Tetragonal LiAg2BiSe4 from first principles

LiAg2BiSe4 was built from LiAg2SbSe4 (I-4) by replacing Sb by Bi.

The geometry is from r2SCAN (VASP, 520 eV cutoff) under symmetry constraints. Single-point runs followed with LDA (GPAW). Values from PBEsol (VASP) and the machine-learned potential PET-MAD-S 1.6 follow a separate relaxation.

Computing times, on virtual CPUs of a shared Intel Xeon server
Method | k-points | One run
r2SCAN (VASP) | 8×8×8 | not given
r2SCAN (GPAW) | 8×8×8 | 4.7 min on 8 CPUs
PBEsol (VASP) | 8×8×8 | not given
LDA (GPAW) | 8×8×8 | 6.6 min on 2 CPUs
PET-MAD-S 1.6 | n/a | under 1 s on 1 CPU
One run is the wall time to compute the 8-atom cell from scratch, at fixed geometry with those k-points, plus any analysis of its bands, orbitals and charges, which differs between methods.

The density of states is a broadened average over interpolated bands, and can be 20% or more from the value at the Fermi level itself.

Method | Formation energy (eV/atom) | Volume per atom (Å³) | Bulk modulus (GPa) | Density of states at E_F (states/eV per atom)
r2SCAN | −0.342 | 27.42 | n/a | 0.23
PBEsol | −0.234 | 26.61 | n/a | 0.39
PET-MAD-S 1.6 | −0.328 | 27.49 | 35 | n/a
LDA | n/a | n/a | n/a | 0.33

It has no band gap in r2SCAN, and the states at the Fermi level are mainly Se p and Ag d.

At 0 K, PET-MAD-S 1.6 finds no imaginary vibration in a supercell of 64 atoms.

data_LiAg2BiSe4
_symmetry_space_group_name_H-M 'I-4'
_symmetry_Int_Tables_number 82
_cell_length_a 6.07
_cell_length_b 6.07
_cell_length_c 11.908
_cell_angle_alpha 90
_cell_angle_beta 90
_cell_angle_gamma 90
loop_
_atom_site_label
_atom_site_fract_x
_atom_site_fract_y
_atom_site_fract_z
Li1 0 0 0
Se1 0.246 0.2431 0.1193
Ag1 0 0 0.5
Ag2 0.5 0 0.25
Bi1 0 0.5 0.25